Relaxed structures: CdS

In CdS, one Cd atom in 18 was replaced by Mg, Ga or Au. All runs used one cell of 36 atoms, in which the atoms and the lattice relaxed.

Mg substituting for Cd in CdS (P63mc), 1 in 18, relaxed in PBEsol:
{"group": "R3m", "cell": {"a": 12.353, "c": 20.091}, "sites": [["Cd", "3a", 0, 0, 0.222], ["Cd", "3a", 0, 0, 0.5554], ["Cd", "9b", 0.2209, 0.1105, 0.0546], ["Cd", "9b", 0.2219, 0.1109, 0.723], ["Cd", "9b", 0.2221, 0.4443, 0.0553], ["Cd", "18c", 0.0008, 0.334, 0.5551], ["Mg", "3a", 0, 0, 0.8883], ["S", "3a", 0, 0, 0.0107], ["S", "3a", 0, 0, 0.3475], ["S", "3a", 0, 0, 0.6809], ["S", "9b", 0.2172, 0.1086, 0.8488], ["S", "9b", 0.2221, 0.111, 0.1803], ["S", "9b", 0.2221, 0.4442, 0.1809], ["S", "18c", 0.0005, 0.3336, 0.3476]]}

Au substituting for Cd in CdS (P63mc), 1 in 18, spin-polarized, relaxed in r2SCAN:
{"group": "R3m", "cell": {"a": 12.439, "c": 20.342}, "sites": [["Au", "3a", 0, 0, 0.8914], ["Cd", "3a", 0, 0, 0.2225], ["Cd", "3a", 0, 0, 0.5542], ["Cd", "9b", 0.2209, 0.1105, 0.0557], ["Cd", "9b", 0.2209, 0.1105, 0.7224], ["Cd", "9b", 0.2218, 0.4436, 0.055], ["Cd", "18c", 0.0026, 0.3351, 0.5553], ["S", "3a", 0, 0, 0.0134], ["S", "3a", 0, 0, 0.3476], ["S", "3a", 0, 0, 0.6793], ["S", "9b", 0.216, 0.108, 0.8474], ["S", "9b", 0.2217, 0.4435, 0.1805], ["S", "9b", 0.222, 0.444, 0.8477], ["S", "18c", 0.0003, 0.3341, 0.3472]]}
